Relaxed structures: GdLa2O3

Films of GdLa2O3 with (10-10) faces were cut to different thicknesses. Each has the bulk's composition, and bare surfaces. Indices refer to the conventional cell of the ordered crystal (P-3m1). The in-plane lattice was held at the bulk's, and all atoms relaxed.

GdLa2O3 (P-3m1), spin-polarized, relaxed in r2SCAN:
{"group": "P-3m1", "cell": {"a": 3.553, "c": 8.904}, "sites": [["Gd", "1a", 0, 0, 0], ["La", "2d", "1/3", "2/3", 0.331], ["O", "1b", 0, 0, 0.5], ["O", "2d", "1/3", "2/3", 0.8614]]}

The (10-10) surface of GdLa2O3 (P-3m1), 6.1 Å film, spin-polarized, relaxed in PBEsol:
12
Lattice="3.523 0 0 0 8.7611 0 0 0 18.087" pbc="T T F"
La 0 3.073 6.532
O 0 7.577 6.952
O 1.762 4.372 7.438
Gd 1.762 8.712 7.485
La 0 5.849 8.515
O 0 1.326 8.587
O 1.762 7.436 9.5
La 1.762 2.912 9.572
Gd 0 0.049 10.602
O 0 4.389 10.649
O 1.762 1.184 11.135
La 1.762 5.688 11.555

The (10-10) surface of GdLa2O3 (P-3m1), 6.1 Å film, spin-polarized, relaxed in r2SCAN:
12
Lattice="3.5525 0 0 0 8.904 0 0 0 18.087" pbc="T T F"
La 0 3.158 6.451
O 0 7.699 6.977
O 1.776 4.475 7.441
Gd 1.776 8.86 7.467
La 0 5.936 8.522
O 0 1.32 8.592
O 1.776 7.584 9.495
La 1.776 2.968 9.565
Gd 0 0.044 10.62
O 0 4.429 10.646
O 1.776 1.205 11.11
La 1.776 5.746 11.636

The (10-10) surface of GdLa2O3 (P-3m1), 9.2 Å film, spin-polarized, relaxed in PBEsol:
18
Lattice="3.523 0 0 0 8.7611 0 0 0 21.1393" pbc="T T F"
La 0 2.989 6.603
O 0 7.527 6.98
O 1.762 4.376 7.484
Gd 1.762 8.713 7.467
O 0 1.298 8.539
La 0 5.819 8.514
La 1.762 2.879 9.543
O 1.762 7.521 9.509
Gd 0 0 10.57
O 0 4.381 10.57
O 1.762 1.24 11.63
La 1.762 5.882 11.596
La 0 2.942 12.625
O 0 7.463 12.601
Gd 1.762 0.048 13.673
O 1.762 4.385 13.655
O 0 1.234 14.16
La 0 5.772 14.536

The (10-10) surface of GdLa2O3 (P-3m1), 9.2 Å film, spin-polarized, relaxed in r2SCAN:
18
Lattice="3.5525 0 0 0 8.904 0 0 0 21.1393" pbc="T T F"
La 0 3.061 6.555
O 0 7.665 6.98
Gd 1.776 8.871 7.417
O 1.776 4.505 7.465
La 0 5.922 8.492
O 0 1.281 8.554
La 1.776 2.954 9.517
O 1.776 7.675 9.53
Gd 0 0 10.57
O 0 4.452 10.57
O 1.776 1.229 11.61
La 1.776 5.95 11.622
La 0 2.982 12.647
O 0 7.623 12.585
Gd 1.776 0.033 13.723
O 1.776 4.399 13.674
O 0 1.239 14.159
La 0 5.843 14.584

The (10-10) surface of GdLa2O3 (P-3m1), 12.2 Å film, spin-polarized, relaxed in PBEsol:
24
Lattice="3.523 0 0 0 8.7611 0 0 0 24.1915" pbc="T T F"
La 0 2.978 6.588
O 0 7.518 6.973
O 1.762 4.36 7.496
Gd 1.762 8.703 7.461
O 0 1.306 8.514
La 0 5.811 8.5
O 1.762 7.504 9.526
La 1.762 2.873 9.568
Gd 0 0.028 10.551
O 0 4.398 10.586
O 1.762 1.24 11.616
La 1.762 5.86 11.62
La 0 2.902 12.571
O 0 7.521 12.576
O 1.762 4.363 13.605
Gd 1.762 8.733 13.64
La 0 5.888 14.624
O 0 1.257 14.666
La 1.762 2.95 15.691
O 1.762 7.455 15.678
Gd 0 0.058 16.731
O 0 4.401 16.695
O 1.762 1.243 17.219
La 1.762 5.783 17.604

The (10-10) surface of GdLa2O3 (P-3m1), 12.2 Å film, spin-polarized, relaxed in r2SCAN:
24
Lattice="3.5525 0 0 0 8.904 0 0 0 24.1915" pbc="T T F"
La 0 3.022 6.554
O 0 7.654 6.961
Gd 1.776 8.871 7.381
O 1.776 4.504 7.48
O 0 1.266 8.506
La 0 5.912 8.451
La 1.776 2.936 9.535
O 1.776 7.642 9.545
Gd 0 0.043 10.526
O 0 4.53 10.541
O 1.776 1.214 11.614
La 1.776 5.934 11.665
La 0 2.97 12.526
O 0 7.69 12.578
O 1.776 4.374 13.65
Gd 1.776 8.861 13.665
O 0 1.262 14.647
La 0 5.968 14.656
La 1.776 2.992 15.74
O 1.776 7.638 15.686
O 0 4.4 16.712
Gd 0 0.032 16.81
O 1.776 1.25 17.23
La 1.776 5.882 17.637
